Relaxed structures: In2SeS

In In2SeS, one In atom in 24 (site 1 of 4) was replaced by Al, Ga or Sn. All runs used one cell of 48 atoms, in which the atoms and the lattice relaxed.

In2SeS (P63mc), relaxed in r2SCAN+rVV10:
{"group": "P6_3mc", "cell": {"a": 3.945, "c": 33.119}, "sites": [["In", "2a", 0, 0, 0.0392], ["In", "2a", 0, 0, 0.455], ["In", "2b", "1/3", "2/3", 0.7127], ["In", "2b", "1/3", "2/3", 0.7969], ["S", "2a", 0, 0, 0.3308], ["S", "2b", "1/3", "2/3", 0.9211], ["Se", "2a", 0, 0, 0.1732], ["Se", "2b", "1/3", "2/3", 0.0787]]}

In2SeS (P63mc), relaxed in HSE06+D3(BJ):
{"group": "P6_3mc", "cell": {"a": 3.911, "c": 32.294}, "sites": [["In", "2a", 0, 0, 0.0402], ["In", "2a", 0, 0, 0.4546], ["In", "2b", "1/3", "2/3", 0.7116], ["In", "2b", "1/3", "2/3", 0.7973], ["S", "2a", 0, 0, 0.3317], ["S", "2b", "1/3", "2/3", 0.9201], ["Se", "2a", 0, 0, 0.1713], ["Se", "2b", "1/3", "2/3", 0.0806]]}

Al substituting for In (site 1 of 4) in In2SeS (P63mc), 1 in 24, relaxed in r2SCAN+D3(BJ):
{"group": "P31m", "cell": {"a": 6.817, "c": 33.136}, "sites": [["Al", "1a", 0, 0, 0.2078], ["In", "1a", 0, 0, 0.2896], ["In", "2b", "1/3", "2/3", 0.2146], ["In", "2b", "1/3", "2/3", 0.2985], ["In", "3c", 0, 0.3333, 0.7969], ["In", "3c", 0, 0.3333, 0.7128], ["In", "3c", 0, 0.6661, 0.5384], ["In", "3c", 0, 0.6665, 0.4543], ["In", "3c", 0, 0.6667, 0.9558], ["In", "3c", 0, 0.6668, 0.0399], ["S", "1a", 0, 0, 0.4206], ["S", "2b", "1/3", "2/3", 0.4202], ["S", "3c", 0, 0.3334, 0.9219], ["S", "3c", 0, 0.6667, 0.8309], ["S", "3c", 0, 0.6762, 0.3294], ["Se", "1a", 0, 0, 0.5778], ["Se", "2b", "1/3", "2/3", 0.578], ["Se", "3c", 0, 0.3336, 0.0795], ["Se", "3c", 0, 0.6667, 0.6733], ["Se", "3c", 0, 0.681, 0.1757]]}

Al substituting for In (site 1 of 4) in In2SeS (P63mc), 1 in 24, relaxed in rVV10:
{"group": "P31m", "cell": {"a": 6.958, "c": 32.963}, "sites": [["Al", "1a", 0, 0, 0.2065], ["In", "1a", 0, 0, 0.2897], ["In", "2b", "1/3", "2/3", 0.2138], ["In", "2b", "1/3", "2/3", 0.2997], ["In", "3c", 0, 0.3333, 0.7117], ["In", "3c", 0, 0.3333, 0.7977], ["In", "3c", 0, 0.6665, 0.5394], ["In", "3c", 0, 0.6667, 0.4534], ["In", "3c", 0, 0.6668, 0.041], ["In", "3c", 0, 0.6668, 0.955], ["S", "1a", 0, 0, 0.4191], ["S", "2b", "1/3", "2/3", 0.4188], ["S", "3c", 0, 0.3334, 0.9205], ["S", "3c", 0, 0.6667, 0.8323], ["S", "3c", 0, 0.6768, 0.3307], ["Se", "1a", 0, 0, 0.58], ["Se", "2b", "1/3", "2/3", 0.5801], ["Se", "3c", 0, 0.3337, 0.0816], ["Se", "3c", 0, 0.6667, 0.6712], ["Se", "3c", 0, 0.6823, 0.1739]]}

Al substituting for In (site 1 of 4) in In2SeS (P63mc), 1 in 24, relaxed in HSE06+D3(BJ):
{"group": "P31m", "cell": {"a": 6.752, "c": 32.275}, "sites": [["Al", "1a", 0, 0, 0.2071], ["In", "1a", 0, 0, 0.2902], ["In", "2b", "1/3", "2/3", 0.2133], ["In", "2b", "1/3", "2/3", 0.2988], ["In", "3c", 0, 0.3333, 0.7973], ["In", "3c", 0, 0.3334, 0.7116], ["In", "3c", 0, 0.6661, 0.5396], ["In", "3c", 0, 0.6665, 0.4539], ["In", "3c", 0, 0.6668, 0.9554], ["In", "3c", 0, 0.6669, 0.0411], ["S", "1a", 0, 0, 0.4194], ["S", "2b", "1/3", "2/3", 0.4191], ["S", "3c", 0, 0.3334, 0.9207], ["S", "3c", 0, 0.6667, 0.8321], ["S", "3c", 0, 0.6761, 0.3305], ["Se", "1a", 0, 0, 0.58], ["Se", "2b", "1/3", "2/3", 0.5803], ["Se", "3c", 0, 0.3338, 0.0817], ["Se", "3c", 0, 0.6667, 0.6711], ["Se", "3c", 0, 0.681, 0.1735]]}

Ga substituting for In (site 1 of 4) in In2SeS (P63mc), 1 in 24, relaxed in r2SCAN+D3(BJ):
{"group": "P31m", "cell": {"a": 6.818, "c": 33.114}, "sites": [["Ga", "1a", 0, 0, 0.2115], ["In", "1a", 0, 0, 0.2916], ["In", "2b", "1/3", "2/3", 0.2133], ["In", "2b", "1/3", "2/3", 0.2972], ["In", "3c", 0, 0.3334, 0.797], ["In", "3c", 0, 0.3334, 0.7128], ["In", "3c", 0, 0.6659, 0.5383], ["In", "3c", 0, 0.6665, 0.4541], ["In", "3c", 0, 0.6668, 0.0402], ["In", "3c", 0, 0.6668, 0.9559], ["S", "1a", 0, 0, 0.4203], ["S", "2b", "1/3", "2/3", 0.42], ["S", "3c", 0, 0.3334, 0.922], ["S", "3c", 0, 0.6667, 0.831], ["S", "3c", 0, 0.6737, 0.3291], ["Se", "1a", 0, 0, 0.5776], ["Se", "2b", "1/3", "2/3", 0.5781], ["Se", "3c", 0, 0.3337, 0.0798], ["Se", "3c", 0, 0.6667, 0.6732], ["Se", "3c", 0, 0.684, 0.1758]]}

Ga substituting for In (site 1 of 4) in In2SeS (P63mc), 1 in 24, relaxed in rVV10:
{"group": "P31m", "cell": {"a": 6.962, "c": 32.926}, "sites": [["Ga", "1a", 0, 0, 0.2104], ["In", "1a", 0, 0, 0.2924], ["In", "2b", "1/3", "2/3", 0.2121], ["In", "2b", "1/3", "2/3", 0.2978], ["In", "3c", 0, 0.3333, 0.7978], ["In", "3c", 0, 0.3334, 0.7118], ["In", "3c", 0, 0.6663, 0.5393], ["In", "3c", 0, 0.6666, 0.4532], ["In", "3c", 0, 0.6668, 0.0413], ["In", "3c", 0, 0.6669, 0.9552], ["S", "1a", 0, 0, 0.4189], ["S", "2b", "1/3", "2/3", 0.4186], ["S", "3c", 0, 0.3335, 0.9207], ["S", "3c", 0, 0.6667, 0.8324], ["S", "3c", 0, 0.6732, 0.3304], ["Se", "1a", 0, 0, 0.5799], ["Se", "2b", "1/3", "2/3", 0.58], ["Se", "3c", 0, 0.3338, 0.0819], ["Se", "3c", 0, 0.6667, 0.6712], ["Se", "3c", 0, 0.6838, 0.1736]]}

Ga substituting for In (site 1 of 4) in In2SeS (P63mc), 1 in 24, relaxed in HSE06+D3(BJ):
{"group": "P31m", "cell": {"a": 6.756, "c": 32.234}, "sites": [["Ga", "1a", 0, 0, 0.2103], ["In", "1a", 0, 0, 0.292], ["In", "2b", "1/3", "2/3", 0.2119], ["In", "2b", "1/3", "2/3", 0.2974], ["In", "3c", 0, 0.3333, 0.7974], ["In", "3c", 0, 0.3334, 0.7116], ["In", "3c", 0, 0.6662, 0.5394], ["In", "3c", 0, 0.6665, 0.4536], ["In", "3c", 0, 0.6669, 0.9556], ["In", "3c", 0, 0.6669, 0.0414], ["S", "1a", 0, 0, 0.4192], ["S", "2b", "1/3", "2/3", 0.4188], ["S", "3c", 0, 0.3335, 0.9209], ["S", "3c", 0, 0.6667, 0.8322], ["S", "3c", 0, 0.6735, 0.3302], ["Se", "1a", 0, 0, 0.5799], ["Se", "2b", "1/3", "2/3", 0.5802], ["Se", "3c", 0, 0.3339, 0.082], ["Se", "3c", 0, 0.6667, 0.6711], ["Se", "3c", 0, 0.6834, 0.1734]]}

Sn substituting for In (site 1 of 4) in In2SeS (P63mc), 1 in 24, spin-polarized, relaxed in r2SCAN+D3(BJ):
{"group": "P31m", "cell": {"a": 6.853, "c": 33.208}, "sites": [["In", "1a", 0, 0, 0.3022], ["In", "2b", "1/3", "2/3", 0.2131], ["In", "2b", "1/3", "2/3", 0.2976], ["In", "3c", 0, 0.3333, 0.7128], ["In", "3c", 0, 0.3333, 0.7968], ["In", "3c", 0, 0.6666, 0.9541], ["In", "3c", 0, 0.6669, 0.0381], ["In", "3c", 0, 0.6671, 0.4557], ["In", "3c", 0, 0.6674, 0.5397], ["S", "1a", 0, 0, 0.4218], ["S", "2b", "1/3", "2/3", 0.4224], ["S", "3c", 0, 0.3332, 0.9207], ["S", "3c", 0, 0.6536, 0.3322], ["S", "3c", 0, 0.6667, 0.8303], ["Se", "1a", 0, 0, 0.5791], ["Se", "2b", "1/3", "2/3", 0.5787], ["Se", "3c", 0, 0.3334, 0.0773], ["Se", "3c", 0, 0.6573, 0.1714], ["Se", "3c", 0, 0.6666, 0.6736], ["Sn", "1a", 0, 0, 0.2102]]}

Sn substituting for In (site 1 of 4) in In2SeS (P63mc), 1 in 24, spin-polarized, relaxed in rVV10 (doubtful):
{"group": "P31m", "cell": {"a": 6.998, "c": 32.985}, "sites": [["In", "1a", 0, 0, 0.3027], ["In", "2b", "1/3", "2/3", 0.2122], ["In", "2b", "1/3", "2/3", 0.2986], ["In", "3c", 0, 0.3333, 0.7116], ["In", "3c", 0, 0.3333, 0.7976], ["In", "3c", 0, 0.6665, 0.9534], ["In", "3c", 0, 0.6669, 0.4545], ["In", "3c", 0, 0.6671, 0.0394], ["In", "3c", 0, 0.6672, 0.5406], ["S", "1a", 0, 0, 0.4201], ["S", "2b", "1/3", "2/3", 0.4205], ["S", "3c", 0, 0.3331, 0.9194], ["S", "3c", 0, 0.6542, 0.3338], ["S", "3c", 0, 0.6667, 0.8318], ["Se", "1a", 0, 0, 0.581], ["Se", "2b", "1/3", "2/3", 0.5807], ["Se", "3c", 0, 0.3337, 0.0798], ["Se", "3c", 0, 0.6571, 0.1693], ["Se", "3c", 0, 0.6666, 0.6715], ["Sn", "1a", 0, 0, 0.209]]}

Sn substituting for In (site 1 of 4) in In2SeS (P63mc), 1 in 24, spin-polarized, relaxed in r2SCAN+rVV10:
{"group": "P31m", "cell": {"a": 6.848, "c": 33.164}, "sites": [["In", "1a", 0, 0, 0.3022], ["In", "2b", "1/3", "2/3", 0.213], ["In", "2b", "1/3", "2/3", 0.2976], ["In", "3c", 0, 0.3333, 0.7126], ["In", "3c", 0, 0.3333, 0.7967], ["In", "3c", 0, 0.6666, 0.9541], ["In", "3c", 0, 0.6669, 0.0382], ["In", "3c", 0, 0.6671, 0.4557], ["In", "3c", 0, 0.6674, 0.5398], ["S", "1a", 0, 0, 0.4216], ["S", "2b", "1/3", "2/3", 0.4221], ["S", "3c", 0, 0.3332, 0.9205], ["S", "3c", 0, 0.6538, 0.3325], ["S", "3c", 0, 0.6667, 0.8305], ["Se", "1a", 0, 0, 0.5794], ["Se", "2b", "1/3", "2/3", 0.579], ["Se", "3c", 0, 0.3334, 0.0776], ["Se", "3c", 0, 0.6573, 0.1711], ["Se", "3c", 0, 0.6666, 0.6734], ["Sn", "1a", 0, 0, 0.2101]]}
